Relaxed structures: ZrTe3

In ZrTe3, one Te atom in 24 (site 1 of 3) was replaced by S or I. All runs used one cell of 32 atoms, in which the atoms and the lattice relaxed.

ZrTe3 (P21/m), relaxed in vdW-DF3-opt1 (Quantum ESPRESSO):
{"group": "P2_1/m", "cell": {"a": 5.908, "b": 3.873, "c": 10.133, "beta": 97.47}, "sites": [["Te", "2e", 0.0713, 0.75, 0.8342], ["Te", "2e", 0.2633, 0.25, 0.5552], ["Te", "2e", 0.4163, 0.25, 0.1604], ["Zr", "2e", 0.2122, 0.75, 0.3305]]}

ZrTe3 (P21/m), relaxed in r2SCAN+rVV10 (our DFT code):
{"group": "P2_1/m", "cell": {"a": 5.91, "b": 3.926, "c": 10.222, "beta": 97.65}, "sites": [["Te", "2e", 0.0699, 0.75, 0.831], ["Te", "2e", 0.2634, 0.25, 0.5534], ["Te", "2e", 0.4118, 0.25, 0.1637], ["Zr", "2e", 0.2114, 0.75, 0.3316]]}

S substituting for Te (site 1 of 3) in ZrTe3 (P21/m), 1 in 24, relaxed in r2SCAN+D3(BJ) (our DFT code):
32
Lattice="-5.8702 7.8176 -0.0211 -5.8702 -7.8176 -0.0211 4.5156 0 10.1578" pbc="T T T"
Te -9.518 0.969 1.648
Te -3.653 0.97 1.649
Te -3.653 4.893 1.649
Te -6.508 -2.923 1.691
Te -3.648 -2.923 1.669
Te -6.509 0.971 1.689
Te -0.638 0.968 1.712
Te -6.509 4.892 1.689
Zr -5.075 -4.886 3.334
Zr -5.075 2.932 3.33
Zr -5.073 -0.973 3.361
Zr -5.073 6.836 3.361
Te -2.153 -4.886 4.539
Te -8.014 -0.987 4.512
Te -2.144 -0.968 4.533
Te -2.168 2.932 4.5
Te -5.075 -2.95 5.606
Te -5.072 0.998 5.611
Te 0.795 0.996 5.627
Te -5.072 4.865 5.611
Zr -2.158 -6.863 6.773
Zr -2.158 -2.909 6.773
Zr -2.14 1.007 6.766
Zr -2.14 4.856 6.766
S -0.947 2.932 8.054
Te -0.784 -4.886 8.432
Te -6.584 -1.022 8.415
Te -0.714 -0.932 8.436
Te -3.541 -4.886 8.498
Te -3.569 -0.959 8.468
Te 2.301 -0.996 8.489
Te -3.325 2.932 8.655

S substituting for Te (site 1 of 3) in ZrTe3 (P21/m), 1 in 24, relaxed in rVV10 (our DFT code):
32
Lattice="-5.9778 7.9028 -0.043 -5.9778 -7.9028 -0.043 4.636 0 10.2678" pbc="T T T"
Te -9.661 0.977 1.612
Te -3.689 0.982 1.625
Te -3.689 4.945 1.625
Te -6.597 -2.955 1.674
Te -3.683 -2.953 1.655
Te -6.598 0.983 1.665
Te -0.619 0.979 1.717
Te -6.598 4.944 1.665
Zr -5.14 -4.939 3.337
Zr -5.14 2.964 3.329
Zr -5.14 -0.98 3.365
Zr -5.14 6.907 3.365
Te -8.139 -0.999 4.528
Te -2.188 2.964 4.532
Te -2.17 -4.939 4.572
Te -2.161 -0.977 4.571
Te -5.148 -2.982 5.64
Te -5.146 1.012 5.648
Te -5.146 4.915 5.648
Te 0.83 1.006 5.683
Zr -2.186 -6.936 6.844
Zr -2.186 -2.943 6.844
Zr -2.158 1.025 6.841
Zr -2.158 4.902 6.841
S -0.937 2.964 8.129
Te -3.644 -4.939 8.548
Te -0.789 -4.939 8.524
Te -6.69 -1.031 8.486
Te -0.712 -0.944 8.529
Te -3.629 -0.968 8.55
Te 2.349 -1.008 8.593
Te -3.414 2.964 8.724

S substituting for Te (site 1 of 3) in ZrTe3 (P21/m), 1 in 24, relaxed in vdW-DF3-opt1 (Quantum ESPRESSO):
32
Lattice="-5.8648 7.7283 -0.0095 -5.8648 -7.7283 -0.0095 4.4918 0 10.0276" pbc="T T T"
Te -3.651 -2.889 1.606
Te -9.516 0.957 1.596
Te -6.529 0.964 1.643
Te -3.656 0.963 1.575
Te -6.529 4.832 1.643
Te -3.656 4.833 1.575
Te -6.529 -2.892 1.657
Te -0.664 0.96 1.667
Zr -5.075 -4.83 3.301
Zr -5.076 -0.956 3.316
Zr -5.076 2.898 3.289
Zr -5.076 6.753 3.316
Te -2.166 2.898 4.43
Te -2.153 -4.83 4.467
Te -8.01 -0.978 4.463
Te -2.145 -0.954 4.473
Te -5.07 -2.903 5.566
Te -5.069 0.988 5.578
Te 0.795 0.971 5.576
Te -5.069 4.808 5.578
Zr -2.161 -6.77 6.731
Zr -2.161 -2.891 6.731
Zr -2.122 1.018 6.732
Zr -2.122 4.778 6.732
S -0.881 2.898 8.01
Te -3.692 -4.83 8.36
Te -0.766 -4.83 8.402
Te -6.55 -1 8.364
Te 2.301 -0.989 8.442
Te -3.564 -0.944 8.433
Te -0.686 -0.932 8.373
Te -3.479 2.898 8.514

S substituting for Te (site 1 of 3) in ZrTe3 (P21/m), 1 in 24, relaxed in r2SCAN+rVV10 (our DFT code):
32
Lattice="-5.8805 7.827 -0.019 -5.8805 -7.827 -0.019 4.5199 0 10.1691" pbc="T T T"
Te -6.521 -2.926 1.696
Te -3.657 -2.927 1.674
Te -9.538 0.97 1.655
Te -6.522 0.972 1.694
Te -3.663 0.971 1.655
Te -0.641 0.97 1.715
Te -6.522 4.899 1.694
Te -3.663 4.9 1.655
Zr -5.087 -4.892 3.341
Zr -5.086 2.935 3.338
Zr -5.084 -0.974 3.369
Zr -5.084 6.844 3.369
Te -2.158 -4.892 4.545
Te -8.03 -0.988 4.52
Te -2.15 -0.969 4.539
Te -2.175 2.935 4.506
Te -5.086 -2.954 5.615
Te -5.083 0.999 5.62
Te 0.795 0.997 5.634
Te -5.083 4.871 5.62
Zr -2.162 -6.871 6.782
Zr -2.162 -2.912 6.782
Zr -2.145 1.008 6.775
Zr -2.145 4.862 6.775
S -0.951 2.935 8.063
Te -0.786 -4.892 8.442
Te -6.597 -1.023 8.428
Te -0.716 -0.933 8.447
Te -3.549 -4.892 8.508
Te -3.575 -0.96 8.478
Te 2.305 -0.997 8.498
Te -3.333 2.935 8.665

S substituting for Te (site 1 of 3) in ZrTe3 (P21/m), 1 in 24, relaxed in HSE06+D3(BJ) (our DFT code):
32
Lattice="-5.7478 7.6257 0.0044 -5.7478 -7.6257 0.0044 4.3787 0 9.7497" pbc="T T T"
Te -3.595 -2.848 1.52
Te -9.343 0.942 1.524
Te -3.601 0.948 1.496
Te -3.601 4.772 1.496
Te -6.429 -2.849 1.579
Te -6.429 0.942 1.577
Te -0.681 0.943 1.575
Te -6.429 4.777 1.577
Zr -4.994 -4.766 3.188
Zr -4.993 -0.948 3.22
Zr -4.995 2.86 3.182
Zr -4.993 6.668 3.22
Te -2.128 -4.766 4.326
Te -7.869 -0.965 4.336
Te -2.121 -0.941 4.331
Te -2.136 2.86 4.302
Te 0.759 0.974 5.447
Te -4.988 -2.881 5.451
Te -4.983 0.979 5.458
Te -4.983 4.74 5.458
Zr -2.129 -6.69 6.559
Zr -2.129 -2.842 6.559
Zr -2.103 0.984 6.566
Zr -2.103 4.735 6.566
S -0.91 2.86 7.871
Te -0.762 -4.766 8.192
Te -6.421 -0.985 8.191
Te -0.673 -0.922 8.187
Te -3.519 -4.766 8.261
Te 2.231 -0.969 8.252
Te -3.517 -0.937 8.256
Te -3.305 2.86 8.414

I substituting for Te (site 1 of 3) in ZrTe3 (P21/m), 1 in 24, relaxed in r2SCAN+D3(BJ) (our DFT code):
32
Lattice="-5.8961 7.8654 0.0068 -5.8961 -7.8654 0.0068 4.4898 0 10.1293" pbc="T T T"
Te -6.574 -2.951 1.715
Te -3.704 -2.95 1.668
Te -9.6 0.984 1.675
Te -6.576 0.98 1.721
Te -3.702 0.981 1.685
Te -0.678 0.985 1.708
Te -6.576 4.919 1.721
Te -3.702 4.918 1.685
Zr -5.123 -4.916 3.355
Zr -5.129 -0.991 3.36
Zr -5.129 2.95 3.364
Zr -5.129 6.89 3.36
Te -2.185 -4.916 4.549
Te -8.091 -0.981 4.545
Te -2.195 -0.985 4.538
Te -2.171 2.95 4.562
Te -5.122 -2.952 5.598
Te -5.123 0.974 5.593
Te 0.774 0.986 5.591
Te -5.123 4.925 5.593
Zr -2.17 -6.888 6.778
Zr -2.17 -2.944 6.778
Zr -2.202 0.949 6.754
Zr -2.202 4.95 6.754
Te -0.696 -4.916 8.407
Te -6.639 -0.998 8.434
Te -0.743 -0.968 8.427
Te -3.632 2.95 8.439
Te -3.518 -4.916 8.531
Te -3.61 -0.99 8.463
Te 2.286 -0.976 8.456
I -0.682 2.95 8.483

I substituting for Te (site 1 of 3) in ZrTe3 (P21/m), 1 in 24, relaxed in rVV10 (our DFT code):
32
Lattice="-6.014 7.9429 -0.004 -6.014 -7.9429 -0.004 4.5983 0 10.2528" pbc="T T T"
Te -6.69 -2.981 1.712
Te -3.762 -2.979 1.662
Te -9.776 0.993 1.658
Te -6.692 0.989 1.718
Te -3.76 0.991 1.682
Te -0.676 0.995 1.716
Te -6.692 4.968 1.718
Te -3.76 4.966 1.682
Zr -5.21 -4.964 3.373
Zr -5.218 -1.002 3.38
Zr -5.22 2.979 3.382
Zr -5.218 6.959 3.38
Te -2.22 -4.964 4.595
Te -8.245 -0.991 4.58
Te -2.231 -0.994 4.584
Te -2.202 2.979 4.609
Te -5.216 0.985 5.649
Te -5.216 4.972 5.649
Te -5.214 -2.982 5.653
Te 0.8 0.997 5.657
Zr -2.239 0.959 6.838
Zr -2.239 4.999 6.838
Zr -2.208 -6.956 6.862
Zr -2.208 -2.973 6.862
Te -0.708 -4.964 8.512
Te -6.768 -1.009 8.531
Te -0.754 -0.977 8.535
Te -3.705 2.979 8.537
Te -3.586 -4.964 8.634
Te -3.681 -1 8.568
Te 2.333 -0.985 8.572
I -0.692 2.979 8.586

I substituting for Te (site 1 of 3) in ZrTe3 (P21/m), 1 in 24, relaxed in vdW-DF3-opt1 (Quantum ESPRESSO):
32
Lattice="-5.9083 7.7846 0.0026 -5.9083 -7.7846 0.0026 4.5062 0 10.0473" pbc="T T T"
Te -3.695 -2.919 1.616
Te -9.604 0.973 1.619
Te -3.693 0.97 1.636
Te -3.693 4.868 1.636
Te -6.591 -2.921 1.669
Te -6.593 0.969 1.676
Te -0.683 0.974 1.667
Te -6.593 4.87 1.676
Zr -5.126 -4.865 3.311
Zr -5.134 -0.981 3.32
Zr -5.134 2.919 3.321
Zr -5.134 6.819 3.32
Te -2.186 -4.865 4.486
Te -8.103 -0.972 4.48
Te -2.194 -0.974 4.477
Te -2.17 2.919 4.496
Te -5.126 -2.922 5.568
Te -5.13 0.967 5.566
Te 0.782 0.976 5.565
Te -5.13 4.871 5.566
Zr -2.174 -6.817 6.732
Zr -2.174 -2.914 6.732
Zr -2.2 0.946 6.711
Zr -2.2 4.893 6.711
Te -0.695 -4.865 8.364
Te -6.641 -0.986 8.39
Te -3.627 -0.978 8.422
Te -0.732 -0.96 8.388
Te 2.282 -0.968 8.419
Te -3.647 2.919 8.394
I -0.686 2.919 8.422
Te -3.543 -4.865 8.484

I substituting for Te (site 1 of 3) in ZrTe3 (P21/m), 1 in 24, relaxed in r2SCAN+rVV10 (our DFT code):
32
Lattice="-5.9046 7.8746 0.0072 -5.9046 -7.8746 0.0072 4.4957 0 10.1439" pbc="T T T"
Te -6.584 -2.955 1.719
Te -3.711 -2.954 1.67
Te -9.615 0.985 1.677
Te -6.585 0.982 1.725
Te -3.708 0.982 1.687
Te -0.679 0.986 1.712
Te -6.585 4.924 1.725
Te -3.708 4.923 1.687
Zr -5.131 -4.922 3.362
Zr -5.137 -0.992 3.366
Zr -5.137 2.953 3.371
Zr -5.137 6.898 3.366
Te -2.199 -0.987 4.544
Te -2.189 -4.922 4.555
Te -8.104 -0.982 4.551
Te -2.174 2.953 4.568
Te -5.129 -2.956 5.607
Te -5.13 0.975 5.602
Te 0.775 0.987 5.6
Te -5.13 4.931 5.602
Zr -2.173 -6.896 6.787
Zr -2.173 -2.948 6.787
Zr -2.205 0.95 6.763
Zr -2.205 4.956 6.763
Te -0.696 -4.922 8.419
Te -6.65 -0.999 8.446
Te -0.745 -0.969 8.439
Te -3.524 -4.922 8.542
Te -3.615 -0.992 8.475
Te 2.29 -0.977 8.467
Te -3.638 2.953 8.451
I -0.684 2.953 8.494

I substituting for Te (site 1 of 3) in ZrTe3 (P21/m), 1 in 24, relaxed in HSE06+D3(BJ) (our DFT code):
32
Lattice="-5.7764 7.667 0.0198 -5.7764 -7.667 0.0198 4.3759 0 9.7414" pbc="T T T"
Te -3.635 -2.876 1.515
Te -9.411 0.959 1.534
Te -3.631 0.953 1.532
Te -3.631 4.797 1.532
Te -6.482 -2.876 1.595
Te -6.484 0.954 1.596
Te -0.706 0.959 1.575
Te -6.484 4.796 1.596
Zr -5.034 -4.792 3.205
Zr -5.041 -0.965 3.211
Zr -5.04 2.875 3.211
Zr -5.041 6.716 3.211
Te -2.15 -4.792 4.339
Te -2.16 -0.96 4.331
Te -2.143 2.875 4.35
Te -7.936 -0.956 4.351
Te -5.027 -2.877 5.443
Te -5.03 0.951 5.439
Te 0.75 0.961 5.423
Te -5.03 4.799 5.439
Zr -2.16 0.931 6.549
Zr -2.16 4.819 6.549
Zr -2.135 -6.714 6.566
Zr -2.135 -2.87 6.566
Te -0.672 -4.792 8.172
Te -6.482 -0.97 8.207
Te 2.225 -0.954 8.236
Te -0.705 -0.947 8.188
Te -3.573 2.875 8.239
I -0.663 2.875 8.226
Te -3.473 -4.792 8.314
Te -3.551 -0.963 8.256
